Relaxed structures: RuPS

In RuPS, one S atom in 12 was replaced by Se or Te. All runs used one cell of 36 atoms, in which the atoms and the lattice relaxed.

RuPS (P21/c), relaxed in r2SCAN+rVV10:
{"group": "P2_1/c", "cell": {"a": 5.733, "b": 5.761, "c": 5.799, "beta": 110.77}, "sites": [["P", "4e", 0.1511, 0.1219, 0.3723], ["Ru", "4e", 0.2742, 0.0022, 0.7929], ["S", "4e", 0.3354, 0.6212, 0.6913]]}

Se substituting for S in RuPS (P21/c), 1 in 12, relaxed in HSE06:
36
Lattice="5.7159 5.7634 -0.0175 2.0389 -5.7512 -5.4054 -3.6619 5.7605 -5.405" pbc="T T T"
P 0.17 2.13 -10.178
Ru -0.757 0.007 -9.701
Ru 2.215 2.893 -9.235
S 4.401 3.583 -9.154
P 1.349 5.081 -8.81
P -0.921 0.698 -7.413
P 4.798 0.714 -7.435
S 1.731 2.199 -7.083
S 1.726 7.951 -7.075
Ru -1.794 2.86 -6.954
Ru 3.924 2.887 -7.009
S 3.383 -0.669 -6.458
Ru 1.183 0.004 -6.525
S 3.377 5.076 -6.454
Ru 1.181 5.756 -6.526
S -2.331 5.066 -6.444
P 0.307 -2.173 -6.088
P 0.313 3.58 -6.093
P 3.765 2.212 -4.742
P 3.779 7.944 -4.716
S 0.709 0.7 -4.373
S 6.422 0.702 -4.382
S 0.719 6.449 -4.373
Ru 2.917 0.063 -4.317
Ru 2.908 5.775 -4.302
Se 2.378 -2.182 -3.754
Ru 0.162 2.892 -3.814
Ru 5.831 2.887 -3.825
S 2.35 3.586 -3.753
P -0.703 5.06 -3.39
P 5.001 5.069 -3.402
P 2.755 0.705 -2.03
S -0.308 2.192 -1.664
Ru 1.892 2.871 -1.605
Ru 4.855 5.758 -1.127
P 3.985 3.581 -0.698

Se substituting for S in RuPS (P21/c), 1 in 12, relaxed in PBEsol:
36
Lattice="5.7251 5.7542 -0.0264 2.0487 -5.7401 -5.4093 -3.6584 5.7503 -5.4017" pbc="T T T"
P 0.197 2.11 -10.187
Ru -0.74 0.01 -9.702
Ru 2.228 2.892 -9.241
S 4.416 3.595 -9.161
P 1.354 5.06 -8.81
P -0.903 0.71 -7.418
P 4.826 0.729 -7.449
S 1.748 2.18 -7.09
S 1.745 7.923 -7.083
Ru -1.783 2.852 -6.951
Ru 3.944 2.882 -7.016
S 3.393 -0.682 -6.463
Ru 1.19 0.003 -6.53
S 3.386 5.053 -6.459
Ru 1.189 5.745 -6.531
S -2.33 5.04 -6.44
P 0.305 -2.153 -6.085
P 0.313 3.589 -6.09
P 3.788 2.196 -4.754
P 3.803 7.917 -4.727
S 0.722 0.716 -4.378
S 6.442 0.718 -4.394
S 0.733 6.454 -4.378
Ru 2.934 0.07 -4.324
Ru 2.923 5.769 -4.307
Se 2.386 -2.169 -3.759
Ru 0.164 2.889 -3.816
Ru 5.84 2.885 -3.835
S 2.354 3.597 -3.756
P -0.709 5.037 -3.385
P 5.004 5.047 -3.405
P 2.773 0.718 -2.041
S -0.301 2.173 -1.666
Ru 1.901 2.865 -1.608
Ru 4.861 5.747 -1.135
P 3.982 3.59 -0.7

Se substituting for S in RuPS (P21/c), 1 in 12, relaxed in r2SCAN:
36
Lattice="5.7688 5.7938 -0.0163 2.0561 -5.7811 -5.4476 -3.6963 5.7902 -5.4482" pbc="T T T"
P 0.169 2.14 -10.251
Ru -0.76 0.013 -9.769
Ru 2.228 2.913 -9.315
S 4.435 3.609 -9.219
P 1.358 5.104 -8.883
P -0.929 0.705 -7.466
P 4.843 0.721 -7.488
S 1.75 2.203 -7.145
Ru 3.964 2.897 -7.055
S 1.746 7.987 -7.137
Ru -1.805 2.869 -7
Ru 1.186 -0.001 -6.585
Ru 1.186 5.781 -6.586
S 3.408 -0.679 -6.502
S -2.359 5.084 -6.487
S 3.402 5.096 -6.498
P 0.306 -2.18 -6.141
P 0.314 3.603 -6.145
P 3.801 2.22 -4.774
P 3.816 7.983 -4.747
S 0.72 0.712 -4.414
S 6.484 0.712 -4.421
S 0.731 6.489 -4.414
Ru 2.949 0.07 -4.342
Ru 2.94 5.811 -4.327
Ru 0.157 2.912 -3.852
Ru 5.877 2.908 -3.863
Se 2.393 -2.187 -3.777
S 2.367 3.611 -3.776
P -0.712 5.083 -3.421
P 5.044 5.091 -3.431
P 2.783 0.713 -2.042
S -0.306 2.196 -1.684
Ru 1.915 2.88 -1.608
Ru 4.894 5.782 -1.143
P 4.02 3.602 -0.708

Se substituting for S in RuPS (P21/c), 1 in 12, relaxed in r2SCAN+rVV10:
36
Lattice="5.7546 5.7821 -0.0198 2.0539 -5.7689 -5.4341 -3.6834 5.778 -5.4315" pbc="T T T"
P 0.174 2.134 -10.224
Ru -0.753 0.013 -9.744
Ru 2.228 2.907 -9.29
S 4.43 3.603 -9.199
P 1.36 5.093 -8.86
P 4.835 0.721 -7.471
P -0.923 0.705 -7.446
S 1.748 2.198 -7.125
S 1.745 7.969 -7.118
Ru -1.796 2.864 -6.982
Ru 3.959 2.892 -7.04
Ru 1.188 -0.002 -6.567
Ru 1.188 5.768 -6.568
S 3.405 -0.678 -6.488
S -2.347 5.073 -6.47
S 3.399 5.085 -6.484
P 0.31 -2.175 -6.125
P 0.317 3.596 -6.129
P 3.794 2.214 -4.764
P 3.809 7.965 -4.737
S 0.719 0.711 -4.401
S 6.469 0.712 -4.411
S 0.73 6.477 -4.401
Ru 2.944 0.07 -4.334
Ru 2.935 5.799 -4.318
Ru 5.866 2.902 -3.854
Se 2.39 -2.182 -3.77
Ru 0.159 2.906 -3.841
S 2.364 3.605 -3.769
P -0.707 5.071 -3.411
P 5.034 5.08 -3.425
P 2.777 0.712 -2.038
S -0.306 2.19 -1.677
Ru 1.911 2.875 -1.607
Ru 4.883 5.77 -1.141
P 4.011 3.596 -0.708

Te substituting for S in RuPS (P21/c), 1 in 12, relaxed in HSE06:
36
Lattice="5.7466 5.7971 -0.0318 2.0441 -5.7655 -5.4225 -3.6607 5.7867 -5.4306" pbc="T T T"
P 0.261 2.069 -10.288
Ru -0.746 -0.001 -9.74
Ru 2.25 2.916 -9.284
S 4.428 3.618 -9.191
P 1.383 5.131 -8.858
P 4.829 0.744 -7.474
P -0.925 0.701 -7.429
S 1.749 2.223 -7.124
S 1.74 7.994 -7.106
Ru 3.944 2.924 -7.047
Ru -1.802 2.856 -6.924
Ru 1.194 0.022 -6.559
Ru 1.194 5.79 -6.56
S 3.409 -0.639 -6.497
S -2.33 5.082 -6.465
S 3.396 5.111 -6.484
P 0.309 -2.168 -6.108
P 0.323 3.602 -6.117
P 3.773 2.269 -4.789
P 3.81 7.985 -4.715
Ru 2.948 0.133 -4.361
S 0.716 0.717 -4.4
S 6.45 0.721 -4.41
S 0.742 6.478 -4.397
Ru 2.929 5.814 -4.325
Te 2.424 -2.19 -3.782
Ru 0.171 2.913 -3.828
Ru 5.803 2.903 -3.842
S 2.356 3.625 -3.78
P -0.694 5.081 -3.406
P 5.021 5.102 -3.422
P 2.774 0.72 -2.052
S -0.298 2.205 -1.676
Ru 1.915 2.883 -1.634
Ru 4.884 5.794 -1.143
P 4.008 3.602 -0.711

Te substituting for S in RuPS (P21/c), 1 in 12, relaxed in PBEsol:
36
Lattice="5.7564 5.788 -0.0413 2.0531 -5.7531 -5.4259 -3.6559 5.7756 -5.4275" pbc="T T T"
P 0.292 2.046 -10.3
Ru -0.73 0.001 -9.741
Ru 2.262 2.916 -9.291
S 4.442 3.631 -9.197
P 1.39 5.111 -8.857
P 4.857 0.761 -7.487
P -0.907 0.711 -7.435
S 1.765 2.204 -7.132
Ru 3.963 2.919 -7.055
S 1.761 7.966 -7.115
Ru -1.791 2.847 -6.92
Ru 1.2 0.021 -6.565
Ru 1.202 5.778 -6.565
S 3.42 -0.651 -6.504
S -2.329 5.053 -6.462
S 3.405 5.088 -6.488
P 0.304 -2.147 -6.102
P 0.324 3.612 -6.113
P 3.795 2.256 -4.802
P 3.835 7.957 -4.726
Ru 2.966 0.144 -4.369
S 0.732 0.735 -4.405
S 6.471 0.738 -4.421
S 0.756 6.484 -4.404
Ru 2.945 5.808 -4.33
Ru 5.813 2.903 -3.852
Te 2.437 -2.184 -3.789
Ru 0.173 2.91 -3.829
S 2.361 3.638 -3.782
P -0.701 5.056 -3.4
P 5.025 5.081 -3.424
P 2.795 0.735 -2.067
S -0.29 2.184 -1.676
Ru 1.924 2.879 -1.637
Ru 4.89 5.784 -1.151
P 4.005 3.614 -0.713

Te substituting for S in RuPS (P21/c), 1 in 12, relaxed in r2SCAN:
36
Lattice="5.8005 5.8283 -0.0303 2.0612 -5.7961 -5.4656 -3.6957 5.8169 -5.4749" pbc="T T T"
P 0.256 2.082 -10.36
Ru -0.75 0.004 -9.81
Ru 2.264 2.936 -9.367
S 4.461 3.644 -9.257
P 1.392 5.154 -8.932
P -0.933 0.707 -7.483
P 4.874 0.751 -7.528
S 1.767 2.227 -7.188
S 1.762 8.031 -7.17
Ru 3.984 2.934 -7.094
Ru -1.812 2.866 -6.97
Ru 1.197 0.015 -6.621
Ru 1.2 5.816 -6.621
S 3.435 -0.649 -6.544
S -2.359 5.099 -6.507
S 3.422 5.131 -6.528
P 0.306 -2.176 -6.162
P 0.324 3.626 -6.169
P 3.809 2.278 -4.824
P 3.848 8.023 -4.747
Ru 2.98 0.14 -4.388
S 0.729 0.731 -4.442
S 6.512 0.729 -4.449
S 0.755 6.52 -4.44
Ru 2.962 5.851 -4.349
Ru 0.166 2.933 -3.866
Ru 5.85 2.926 -3.881
Te 2.437 -2.196 -3.804
S 2.374 3.652 -3.803
P 5.063 5.125 -3.45
P -0.705 5.102 -3.437
P 2.807 0.731 -2.067
S -0.296 2.207 -1.695
Ru 1.939 2.892 -1.638
Ru 4.923 5.818 -1.158
P 4.044 3.623 -0.721

Te substituting for S in RuPS (P21/c), 1 in 12, relaxed in r2SCAN+rVV10:
36
Lattice="5.7857 5.816 -0.0337 2.0588 -5.7836 -5.4519 -3.6827 5.8044 -5.4578" pbc="T T T"
P 0.263 2.075 -10.334
Ru -0.743 0.004 -9.784
Ru 2.263 2.93 -9.341
S 4.457 3.638 -9.236
P 1.394 5.142 -8.908
P -0.927 0.706 -7.464
P 4.865 0.751 -7.51
S 1.765 2.221 -7.167
Ru 3.978 2.928 -7.079
S 1.761 8.013 -7.15
Ru -1.804 2.86 -6.952
Ru 1.198 0.015 -6.603
Ru 1.201 5.803 -6.602
S 3.432 -0.648 -6.529
S -2.347 5.087 -6.491
S 3.418 5.12 -6.514
P 0.328 3.619 -6.152
P 0.31 -2.17 -6.145
P 3.802 2.272 -4.813
P 3.84 8.005 -4.737
Ru 2.975 0.14 -4.379
S 0.727 0.73 -4.428
S 6.497 0.73 -4.439
S 0.754 6.507 -4.427
Ru 2.957 5.839 -4.34
Ru 0.168 2.927 -3.854
Ru 5.838 2.919 -3.872
Te 2.435 -2.192 -3.797
S 2.371 3.645 -3.795
P -0.7 5.09 -3.427
P 5.054 5.113 -3.444
P 2.799 0.73 -2.064
S -0.296 2.202 -1.688
Ru 1.934 2.887 -1.636
Ru 4.912 5.806 -1.157
P 4.034 3.618 -0.721
